Trigonal Rb2PtGe2 from first principles

Rb2PtGe2 was derived from Cs2PtC2 (P-3m1) by replacing Cs by Rb, then replacing C by Ge.

Method
VASP relaxed the cell in r2SCAN, with PBE PAW potentials (Ge_d, Rb_sv, Pt), a 520 eV cutoff, Gaussian smearing of 0.02 eV. A copy was also relaxed with PBE (VASP), the machine-learned potential PET-OMat-S and LAK (VASP).

Computing times, on virtual CPUs of a shared server
Method | k-points | One run
r2SCAN (VASP) | 6×6×5 | not given
r2SCAN (GPAW) | 6×6×5 | 2.3 min on 2 CPUs
PBE (VASP) | 6×6×5 | not given
LAK (VASP) | 6×6×5 | not given
PET-OMat-S | n/a | under 1 s on 1 CPU
One run is the wall time to compute the 5-atom cell from scratch, at fixed geometry with those k-points, plus any analysis of its bands, orbitals and charges, which differs between methods.

A machine-learned potential finds that this structure, once disturbed, distorts and gains at least 25 meV per atom. Spin-orbit coupling is left out of the properties listed below, though the crystal holds Pt.

Structure
The crystal is trigonal (P-3m1). Its primitive cell in extended XYZ format, in Å:
5
Lattice="5.9697 0 0 -2.9848 5.1699 0 0 0 6.8074" pbc="T T T"
Ge 0 0 2.313
Ge 0 0 4.494
Rb 0 3.447 1.392
Rb 2.985 1.723 5.415
Pt 0 0 0

Stability
At 0 K, PBE finds it unstable against strain.

Properties
Property | Method and value
Band gap (eV) | r2SCAN gives 0.07, PBE gives 0.00, LAK gives 0.04
Formation energy (eV/atom) | r2SCAN gives −0.129, PBE gives −0.088, PET-OMat-S gives −0.094
Volume per atom (Å³) | r2SCAN gives 42.02, PBE gives 43.66, PET-OMat-S gives 43.35, LAK gives 43.56
Highest TO phonon at Γ (cm⁻¹) | PBE gives 380, PET-OMat-S gives 369

LDA in the program GPAW disagrees on the volume per atom, giving 38.62 Å³.